Computed properties of CaCoNi2Ga4 (R-3m)

The starting structure is a calculated one from the Alexandria database (agm004800530).

Structure relaxed by r2SCAN in our DFT code. Also run on that structure: the hybrid HSE06 (our DFT code). Relaxed separately: PBEsol (our DFT code) and the machine-learned potential MACE-MPA-0.

Computing times, on virtual CPUs of a shared AMD EPYC server
Method | k-points | One run
r2SCAN (our DFT code) | 10×10×10 | 2.1 min on 1 CPU
r2SCAN (VASP) | 10×10×10 | not given
PBEsol (our DFT code) | 10×10×10 | 78 s on 1 CPU
r2SCAN+rVV10 (our DFT code) | 10×10×10 | 86 s on 1 CPU
HSE06 (our DFT code) | 10×10×10 | 3.2 min on 16 CPUs
HSE12s (our DFT code) | 10×10×10 | 2.3 min on 16 CPUs
MACE-MPA-0 | n/a | under 1 s on 1 CPU
One run is the wall time to compute the 8-atom cell from scratch, at fixed geometry with those k-points, plus any analysis of its bands, orbitals and charges, which differs between methods.

The properties listed below are for a state with no moment on Co or Ni. HSE06 tends to make a metal's bands too wide and its moments too large, so a GGA is often nearer to measurement. The density of states is a broadened average over interpolated bands, and can be 20% or more from the value at the Fermi level itself.

Trigonal, R-3m (No. 166, hexagonal axes), with a = 4.004 Å, c = 26.956 Å
Ca 3a (0, 0, 0)
Co 3b (0, 0, 1/2)
Ni 6c (0, 0, 0.2261)
Ga 6c (0, 0, 0.1338), 6c (0, 0, 0.4081)

At 0 K, PBEsol finds no imaginary vibration at the zone centre.

Property | Method and value
Formation energy (eV/atom) | r2SCAN gives −0.371, PBEsol gives −0.416, MACE-MPA-0 gives −0.391
Volume per atom (Å³) | r2SCAN gives 15.59, PBEsol gives 15.33, MACE-MPA-0 gives 15.95
Bulk modulus (GPa) | PBEsol gives 91, MACE-MPA-0 gives 81
Density of states at E_F (states/eV per atom) | r2SCAN gives 0.50, HSE06 gives 0.39, PBEsol gives 0.55
Shear modulus (GPa) | PBEsol gives 42, MACE-MPA-0 gives 42
Debye temperature from elasticity (K) | PBEsol gives 333, MACE-MPA-0 gives 335
Highest phonon at Γ (cm⁻¹) | PBEsol gives 251, MACE-MPA-0 gives 206

It has no band gap in r2SCAN. It has none in HSE06 or HSE12s either.